Relaxed structures: MoIr6Rh

One point defect at a time was put into MoIr6Rh: Rh-on-Ir antisite (site 1 of 2); Ir vacancy (site 2 of 2); B interstitial. The perfect cell has 24 atoms. Its lattice was held, and the atoms relaxed.

MoIr6Rh (P-6m2), relaxed in r2SCAN:
{"group": "P-6m2", "cell": {"a": 5.487, "c": 4.377}, "sites": [["Ir", "3j", 0.0022, 0.5011, 0], ["Ir", "3k", 0.3371, 0.1686, 0.5], ["Mo", "1a", 0, 0, 0], ["Rh", "1d", "1/3", "2/3", 0.5]]}

MoIr6Rh (P-6m2), relaxed in PBEsol:
{"group": "P-6m2", "cell": {"a": 5.464, "c": 4.363}, "sites": [["Ir", "3j", 0.5009, 0.0018, 0], ["Ir", "3k", 0.1683, 0.3365, 0.5], ["Mo", "1a", 0, 0, 0], ["Rh", "1f", "2/3", "1/3", 0.5]]}

MoIr6Rh (P-6m2), relaxed in r2SCAN+D3(BJ)-ATM:
{"group": "P-6m2", "cell": {"a": 5.478, "c": 4.371}, "sites": [["Ir", "3j", 0.0022, 0.5011, 0], ["Ir", "3k", 0.3371, 0.1685, 0.5], ["Mo", "1a", 0, 0, 0], ["Rh", "1d", "1/3", "2/3", 0.5]]}

A neutral Rh-on-Ir antisite (site 1 of 2) in MoIr6Rh (P-6m2), 24-atom cell, relaxed in r2SCAN:
24
Lattice="2.7437 4.7522 -4.3775 2.7437 -4.7522 -4.3775 -5.4874 0 -4.3775" pbc="T T T"
Mo -2.74 -4.748 -8.755
Rh -1.374 -2.375 -8.755
Mo -0.001 -0.005 -8.754
Ir 2.748 -0.011 -8.755
Ir -1.36 2.378 -8.755
Ir -1.356 -3.948 -6.562
Ir 1.357 -3.946 -6.569
Rh -2.744 -1.584 -6.566
Ir -0.001 -1.602 -6.561
Rh 2.744 -1.584 -6.566
Ir -4.101 0.802 -6.571
Ir -1.392 0.798 -6.564
Ir 1.386 0.802 -6.566
Ir 4.102 0.8 -6.566
Ir -2.746 3.149 -6.571
Rh -0.005 3.171 -6.566
Ir 2.742 3.151 -6.566
Ir -1.383 -2.37 -4.379
Ir 1.378 -2.373 -4.375
Ir -2.743 -0.014 -4.376
Mo 0 0 -4.377
Ir 2.744 -0.007 -4.38
Ir -1.36 2.383 -4.379
Ir 1.361 2.383 -4.376

A neutral Rh-on-Ir antisite (site 1 of 2) in MoIr6Rh (P-6m2), 24-atom cell, relaxed in PBEsol:
24
Lattice="2.7318 4.7316 -4.3625 2.7318 -4.7316 -4.3625 -5.4635 0 -4.3625" pbc="T T T"
Mo -2.728 -4.728 -8.725
Rh -1.368 -2.364 -8.725
Mo -0.001 -0.006 -8.725
Ir 2.735 -0.009 -8.725
Ir -1.356 2.368 -8.725
Ir -1.352 -3.932 -6.54
Ir 1.353 -3.931 -6.546
Rh -2.731 -1.577 -6.544
Ir -0.001 -1.593 -6.54
Rh 2.732 -1.577 -6.544
Ir -4.085 0.797 -6.548
Ir -1.383 0.793 -6.542
Ir 1.377 0.797 -6.544
Ir 4.086 0.795 -6.544
Ir -2.734 3.137 -6.547
Ir 2.73 3.14 -6.544
Rh -0.004 3.157 -6.544
Ir -1.375 -2.361 -4.364
Ir 1.372 -2.362 -4.361
Ir -2.732 -0.011 -4.361
Mo 0 0 -4.363
Ir 2.732 -0.007 -4.364
Ir -1.356 2.371 -4.364
Ir 1.357 2.371 -4.361

A neutral Rh-on-Ir antisite (site 1 of 2) in MoIr6Rh (P-6m2), 24-atom cell, relaxed in r2SCAN+D3(BJ)-ATM:
24
Lattice="2.7389 4.7439 -4.3707 2.7389 -4.7439 -4.3707 -5.4778 0 -4.3707" pbc="T T T"
Mo -2.735 -4.74 -8.742
Rh -1.372 -2.37 -8.741
Mo -0.001 -0.006 -8.741
Ir 2.743 -0.011 -8.741
Ir -1.358 2.374 -8.742
Ir -1.354 -3.941 -6.552
Ir 1.355 -3.939 -6.559
Rh -2.739 -1.581 -6.556
Ir -0.001 -1.599 -6.551
Rh 2.739 -1.581 -6.556
Ir -4.094 0.8 -6.561
Ir -1.389 0.797 -6.553
Ir 1.383 0.8 -6.556
Ir 4.095 0.798 -6.556
Ir -2.741 3.143 -6.56
Ir 2.737 3.146 -6.556
Rh -0.005 3.165 -6.556
Ir -1.38 -2.366 -4.372
Ir 1.376 -2.368 -4.368
Ir -2.739 -0.013 -4.369
Mo 0 0 -4.371
Ir 2.739 -0.008 -4.373
Ir -1.358 2.378 -4.372
Ir 1.359 2.378 -4.369

A neutral Ir vacancy (site 2 of 2) in MoIr6Rh (P-6m2), 24-atom cell, relaxed in r2SCAN:
23
Lattice="2.7437 4.7522 -4.3775 2.7437 -4.7522 -4.3775 -5.4874 0 -4.3775" pbc="T T T"
Ir -1.369 -2.386 -8.758
Mo 0.001 -0.001 -8.755
Ir 2.762 -0.01 -8.726
Ir -1.342 2.396 -8.738
Ir -1.329 -3.945 -6.568
Rh 2.697 -1.661 -6.57
Rh -2.743 -1.584 -6.566
Ir 0.008 -1.629 -6.565
Ir -1.387 0.788 -6.57
Ir 4.112 0.807 -6.562
Ir -2.762 3.157 -6.586
Rh 0.044 3.247 -6.562
Ir 1.373 0.813 -6.547
Ir 2.735 3.166 -6.547
Mo 2.707 -4.725 -4.385
Ir -1.362 -2.373 -4.375
Ir 1.378 -2.405 -4.383
Ir -2.715 0.009 -4.372
Mo -0.042 0.018 -4.37
Ir 2.742 -0.035 -4.394
Ir -1.354 2.366 -4.406
Ir 1.351 2.388 -4.377
Ir 1.369 0.801 -2.208

A neutral Ir vacancy (site 2 of 2) in MoIr6Rh (P-6m2), 24-atom cell, relaxed in PBEsol:
23
Lattice="2.7318 4.7316 -4.3625 2.7318 -4.7316 -4.3625 -5.4635 0 -4.3625" pbc="T T T"
Ir -1.364 -2.375 -8.728
Mo 0.001 0 -8.725
Ir 2.749 -0.008 -8.703
Ir -1.341 2.381 -8.71
Ir -2.747 3.145 -6.561
Ir -1.326 -3.929 -6.546
Rh -2.732 -1.577 -6.544
Ir 0.008 -1.619 -6.542
Rh 2.693 -1.643 -6.547
Ir -1.378 0.785 -6.543
Ir 1.366 0.807 -6.527
Ir 4.095 0.801 -6.545
Rh 0.038 3.221 -6.54
Ir 2.724 3.153 -6.528
Mo 2.697 -4.706 -4.373
Ir -1.357 -2.363 -4.36
Ir 1.371 -2.392 -4.369
Ir -2.707 0.009 -4.356
Mo -0.039 0.017 -4.352
Ir 2.731 -0.029 -4.377
Ir -1.35 2.355 -4.384
Ir 1.347 2.377 -4.363
Ir 1.363 0.796 -2.197

A neutral Ir vacancy (site 2 of 2) in MoIr6Rh (P-6m2), 24-atom cell, relaxed in r2SCAN+D3(BJ)-ATM:
23
Lattice="2.7389 4.7439 -4.3707 2.7389 -4.7439 -4.3707 -5.4778 0 -4.3707" pbc="T T T"
Ir -1.367 -2.381 -8.744
Mo 0.001 -0.001 -8.741
Ir 2.757 -0.01 -8.714
Ir -1.34 2.391 -8.724
Ir -1.326 -3.939 -6.558
Rh 2.692 -1.659 -6.56
Rh -2.739 -1.582 -6.556
Ir 0.009 -1.626 -6.554
Ir -1.384 0.786 -6.56
Ir 4.105 0.806 -6.552
Ir -2.757 3.152 -6.575
Rh 0.044 3.242 -6.552
Ir 1.37 0.812 -6.537
Ir 2.729 3.162 -6.537
Mo 2.702 -4.717 -4.38
Ir -1.36 -2.37 -4.368
Ir 1.375 -2.401 -4.377
Ir -2.71 0.01 -4.365
Mo -0.042 0.018 -4.362
Ir 2.737 -0.035 -4.388
Ir -1.352 2.361 -4.398
Ir 1.349 2.384 -4.371
Ir 1.365 0.799 -2.204

A neutral B interstitial in MoIr6Rh (P-6m2), 24-atom cell, relaxed in r2SCAN:
25
Lattice="2.7437 4.7522 -4.3775 2.7437 -4.7522 -4.3775 -5.4874 0 -4.3775" pbc="T T T"
Ir 1.466 0.736 -10.895
Ir -1.278 -2.363 -8.805
Ir 1.386 -2.361 -8.757
Mo -0.007 -0.027 -8.751
Ir -1.349 2.372 -8.769
Ir 2.745 -0.05 -8.745
B -2.745 -3.059 -7.553
Ir 1.354 -3.956 -6.566
Ir 0.005 -1.576 -6.585
Rh 2.736 -1.614 -6.558
Ir -4.109 0.818 -6.573
Ir -1.37 0.822 -6.57
Ir 1.389 0.793 -6.577
Ir -2.724 3.129 -6.61
Ir 2.716 3.138 -6.572
Rh 0.005 3.151 -6.581
Rh -2.743 -1.412 -6.514
Ir 4.021 0.717 -6.533
Ir -1.39 -2.362 -4.382
Ir 1.274 -2.364 -4.419
Mo 0.001 -0.022 -4.383
Ir 2.724 0.021 -4.367
Ir 1.352 2.376 -4.383
Mo 2.754 4.665 -4.448
Ir -2.726 0.008 -4.347

A neutral B interstitial in MoIr6Rh (P-6m2), 24-atom cell, relaxed in PBEsol:
25
Lattice="2.7318 4.7316 -4.3625 2.7318 -4.7316 -4.3625 -5.4635 0 -4.3625" pbc="T T T"
Ir 1.461 0.732 -10.856
Ir -1.277 -2.348 -8.78
Ir 1.379 -2.352 -8.729
Mo -0.004 -0.023 -8.723
Ir 2.734 -0.046 -8.714
Ir -1.346 2.361 -8.738
B -2.734 -3.051 -7.531
Ir 0.001 -1.568 -6.565
Ir 1.379 0.787 -6.553
Ir -2.712 3.12 -6.586
Rh 0.007 3.137 -6.558
Ir 2.708 3.128 -6.552
Ir 1.352 -3.941 -6.544
Rh 2.723 -1.606 -6.539
Rh -2.732 -1.411 -6.486
Ir 4.003 0.714 -6.506
Ir -1.363 0.816 -6.547
Ir -1.382 -2.355 -4.367
Ir 1.272 -2.351 -4.409
Mo -0.001 -0.018 -4.369
Ir 1.35 2.364 -4.368
Mo 2.742 4.645 -4.428
Ir -2.714 0.011 -4.332
Ir 2.711 0.015 -4.35
Ir 1.37 0.812 -2.188

A neutral B interstitial in MoIr6Rh (P-6m2), 24-atom cell, relaxed in r2SCAN+D3(BJ)-ATM:
25
Lattice="2.7389 4.7439 -4.3707 2.7389 -4.7439 -4.3707 -5.4778 0 -4.3707" pbc="T T T"
Ir 1.464 0.735 -10.878
Ir -1.276 -2.358 -8.792
Ir -1.347 2.368 -8.755
Ir 1.384 -2.356 -8.744
Mo -0.007 -0.026 -8.738
Ir 2.741 -0.049 -8.732
B -2.74 -3.054 -7.541
Ir 1.352 -3.949 -6.556
Ir 0.004 -1.574 -6.575
Ir -4.102 0.816 -6.563
Ir -1.368 0.82 -6.559
Ir 1.387 0.791 -6.567
Ir -2.719 3.124 -6.6
Rh 0.005 3.146 -6.571
Ir 2.712 3.133 -6.562
Rh 2.731 -1.611 -6.547
Rh -2.739 -1.41 -6.503
Ir 4.014 0.716 -6.522
Ir -1.387 -2.358 -4.375
Ir 1.272 -2.36 -4.413
Mo 0.001 -0.021 -4.377
Ir 2.719 0.021 -4.36
Ir 1.35 2.372 -4.376
Mo 2.749 4.657 -4.44
Ir -2.721 0.008 -4.34
